Relaxed structures: GeSb2Se4

The amount of In in GeSb2Se4 was varied, by putting it in place of one Ge atom in cells of 49 and 28 atoms. In each cell the atoms and the lattice relaxed.

In substituting for Ge in GeSb2Se4 (R3m), 14.3% In, relaxed in rVV10:
{"group": "R3", "cell": {"a": 10.833, "c": 39.535}, "sites": [["Ge", "9b", 0.0424, 0.2339, 0.8053], ["Ge", "9b", 0.1442, 0.7126, 0.1389], ["In", "3a", 0, 0, 0.1372], ["Sb", "3a", 0, 0, 0.0004], ["Sb", "3a", 0, 0, 0.5701], ["Sb", "9b", 0.0473, 0.2378, 0.6672], ["Sb", "9b", 0.0479, 0.2375, 0.2362], ["Sb", "9b", 0.1433, 0.7157, 0.0006], ["Sb", "9b", 0.1435, 0.7151, 0.5697], ["Se", "3a", 0, 0, 0.2833], ["Se", "3a", 0, 0, 0.4393], ["Se", "3a", 0, 0, 0.7067], ["Se", "3a", 0, 0, 0.8624], ["Se", "9b", 0.0473, 0.2378, 0.9503], ["Se", "9b", 0.0473, 0.2383, 0.3734], ["Se", "9b", 0.0478, 0.238, 0.529], ["Se", "9b", 0.0507, 0.2516, 0.1053], ["Se", "9b", 0.142, 0.7125, 0.4391], ["Se", "9b", 0.142, 0.7134, 0.2835], ["Se", "9b", 0.143, 0.7145, 0.7066], ["Se", "9b", 0.1462, 0.7135, 0.8616]]}

In substituting for Ge in GeSb2Se4 (R3m), 25% In, relaxed in rVV10:
{"group": "R3m", "cell": {"a": 8.214, "c": 39.357}, "sites": [["Ge", "9b", 0.0012, 0.5006, 0.9325], ["In", "3a", 0, 0, 0.9338], ["Sb", "3a", 0, 0, 0.0713], ["Sb", "3a", 0, 0, 0.5018], ["Sb", "9b", 0.0003, 0.5001, 0.5017], ["Sb", "9b", 0.1667, 0.3334, 0.404], ["Se", "3a", 0, 0, 0.2091], ["Se", "3a", 0, 0, 0.3643], ["Se", "3a", 0, 0, 0.6321], ["Se", "3a", 0, 0, 0.7874], ["Se", "9b", 0.0001, 0.5, 0.7881], ["Se", "9b", 0.0014, 0.5007, 0.3648], ["Se", "9b", 0.1686, 0.3372, 0.543], ["Se", "9b", 0.1739, 0.3477, 0.966]]}
